Relaxed structures: Ru2IrSi3

Films of Ru2IrSi3 with (101) faces were cut to different thicknesses. Each has the bulk's composition, and bare surfaces. Indices refer to the conventional cell of the ordered crystal (P4/mmm). On the cubic axes of the simpler crystal in which Ru and Ir aren't told apart, (101) is of the type {310}. The in-plane lattice was held at the bulk's, and all atoms relaxed.

The (101) surface of Ru2IrSi3 (P4/mmm), 5.6 Å film, relaxed in r2SCAN:
12
Lattice="9.1867 0 0 0 2.9569 0 0 0 17.6547" pbc="T T F"
Si 5.832 1.478 6.474
Ru 1.39 0 6.89
Ir 4.156 0 7.461
Si 8.84 1.478 7.52
Ru 6.99 0 8.114
Si 2.238 1.478 8.489
Si 5.054 1.478 9.166
Ru 0.302 0 9.54
Si 7.639 1.478 10.135
Ir 3.136 0 10.194
Ru 5.902 0 10.765
Si 1.46 1.478 11.181

The (101) surface of Ru2IrSi3 (P4/mmm), 5.6 Å film, relaxed in PBEsol:
12
Lattice="9.1866 0 0 0 2.9501 0 0 0 17.6547" pbc="T T F"
Si 5.847 1.475 6.485
Ru 1.4 0 6.884
Ir 4.153 0 7.457
Si 8.836 1.475 7.501
Ru 6.992 0 8.124
Si 2.24 1.475 8.486
Si 5.052 1.475 9.169
Ru 0.3 0 9.531
Ir 3.139 0 10.198
Si 7.643 1.475 10.153
Ru 5.892 0 10.771
Si 1.445 1.475 11.169

The (101) surface of Ru2IrSi3 (P4/mmm), 8.4 Å film, relaxed in r2SCAN:
18
Lattice="9.1867 0 0 0 2.9569 0 0 0 20.4485" pbc="T T F"
Si 5.862 1.478 6.458
Ru 1.325 0 6.791
Si 8.78 1.478 7.409
Ir 4.18 0 7.532
Ru 6.988 0 8.26
Si 2.252 1.478 8.341
Si 5.128 1.478 9.209
Ru 0.414 0 9.473
Ir 3.172 0 10.224
Si 7.766 1.478 10.224
Ru 5.931 0 10.976
Si 1.216 1.478 11.24
Si 4.092 1.478 12.107
Ru 8.543 0 12.188
Ir 2.165 0 12.917
Si 6.751 1.478 13.039
Ru 5.019 0 13.657
Si 0.483 1.478 13.991

The (101) surface of Ru2IrSi3 (P4/mmm), 8.4 Å film, relaxed in PBEsol:
18
Lattice="9.1866 0 0 0 2.9501 0 0 0 20.4485" pbc="T T F"
Si 5.871 1.475 6.475
Ru 1.335 0 6.79
Si 8.778 1.475 7.402
Ir 4.174 0 7.527
Ru 6.985 0 8.268
Si 2.25 1.475 8.346
Si 5.122 1.475 9.216
Ru 0.413 0 9.464
Ir 3.172 0 10.224
Si 7.766 1.475 10.224
Ru 5.931 0 10.984
Si 1.222 1.475 11.232
Si 4.095 1.475 12.102
Ru 8.547 0 12.18
Ir 2.171 0 12.921
Si 6.753 1.475 13.046
Ru 5.01 0 13.658
Si 0.473 1.475 13.974

The (101) surface of Ru2IrSi3 (P4/mmm), 11.2 Å film, relaxed in r2SCAN:
24
Lattice="9.1867 0 0 0 2.9569 0 0 0 23.2424" pbc="T T F"
Ru 0.563 0 6.508
Si 5.566 1.478 6.492
Si 7.904 1.478 6.728
Ir 3.942 0 7.597
Si 1.85 1.478 7.852
Ru 6.794 0 8.461
Si 4.99 1.478 9.324
Ru 0.477 0 9.363
Si 7.806 1.478 10.176
Ir 3.226 0 10.347
Si 1.263 1.478 11.085
Ru 5.934 0 11.181
Ru 8.649 0 12.061
Si 4.134 1.478 12.157
Ir 2.172 0 12.895
Si 6.778 1.478 13.066
Ru 4.92 0 13.879
Si 0.407 1.478 13.918
Ru 7.79 0 14.782
Si 3.548 1.478 15.39
Ir 1.455 0 15.645
Si 6.68 1.478 16.514
Ru 4.834 0 16.735
Si 9.018 1.478 16.75

The (101) surface of Ru2IrSi3 (P4/mmm), 11.2 Å film, relaxed in PBEsol:
24
Lattice="9.1866 0 0 0 2.9501 0 0 0 23.2424" pbc="T T F"
Si 5.691 1.475 6.48
Ru 0.73 0 6.59
Si 8.071 1.475 6.84
Ir 4.02 0 7.595
Si 1.966 1.475 7.988
Ru 6.838 0 8.461
Si 5.016 1.475 9.316
Ru 0.466 0 9.382
Si 7.806 1.475 10.189
Ir 3.2 0 10.318
Si 1.263 1.475 11.104
Ru 5.932 0 11.159
Ru 8.652 0 12.084
Si 4.134 1.475 12.138
Ir 2.197 0 12.925
Si 6.777 1.475 13.054
Ru 4.931 0 13.86
Si 0.381 1.475 13.926
Ru 7.745 0 14.781
Si 3.431 1.475 15.255
Ir 1.378 0 15.647
Si 6.512 1.475 16.403
Ru 4.667 0 16.652
Si 8.893 1.475 16.762
